Relaxed structures: TiCoGe

In TiCoGe, one Ti atom in 9 was replaced by Ag or Cd. All runs used one cell of 27 atoms, in which the atoms and the lattice relaxed.

Ag substituting for Ti in TiCoGe (P31m), 1 in 9, spin-polarized, relaxed in PBEsol:
27
Lattice="6.1112 0 3.7235 -3.0591 5.2681 3.7292 -3.0591 -5.2681 3.7292" pbc="T T T"
Co 0.704 -1.296 1.89
Co -1.49 0 1.899
Co 0.704 1.296 1.89
Ti -1.321 -2.292 3.694
Ge 0.013 0 3.739
Ge 6.087 0 3.737
Ti -1.321 2.292 3.694
Ti 2.63 0 3.763
Ge -0.019 -3.515 5.627
Ge 3.059 -1.774 5.576
Ge -3.041 -1.723 5.552
Co 0.751 -1.28 5.592
Co -1.435 0 5.559
Co 0.751 1.28 5.592
Ge -3.041 1.723 5.552
Ge 3.059 1.774 5.576
Ge -0.019 3.515 5.627
Ti 2.639 0 7.389
Ti 1.731 -2.983 7.452
Ti -1.327 -2.248 7.475
Ag -3.534 0 7.465
Ge 0.027 0 7.451
Ti -1.327 2.248 7.475
Ti 1.731 2.983 7.452
Co 0.735 -1.279 9.314
Co -1.465 0 9.335
Co 0.735 1.279 9.314

Cd substituting for Ti in TiCoGe (P31m), 1 in 9, spin-polarized, relaxed in PBEsol:
27
Lattice="6.106 0 3.7324 -3.0558 5.2952 3.7371 -3.0558 -5.2952 3.7371" pbc="T T T"
Co 0.704 -1.294 1.871
Co 0.704 1.294 1.871
Co -1.49 0 1.955
Ti -1.291 -2.261 3.679
Ge 0.074 0 3.747
Ti -1.291 2.261 3.679
Ti 2.684 0 3.759
Ge 5.982 0 3.75
Ge -3.02 -1.758 5.54
Ge -3.02 1.758 5.54
Ge -0.027 -3.498 5.648
Ge 3.057 -1.779 5.588
Co 0.755 -1.276 5.623
Co -1.428 0 5.551
Co 0.755 1.276 5.623
Ge 3.057 1.779 5.588
Ge -0.027 3.498 5.648
Ti 2.636 0 7.41
Ti 1.721 -2.968 7.464
Ti -1.334 -2.26 7.504
Cd -3.544 0 7.47
Ge 0.02 0 7.484
Ti -1.334 2.26 7.504
Ti 1.721 2.968 7.464
Co -1.494 0 9.335
Co 0.732 -1.288 9.362
Co 0.732 1.288 9.362
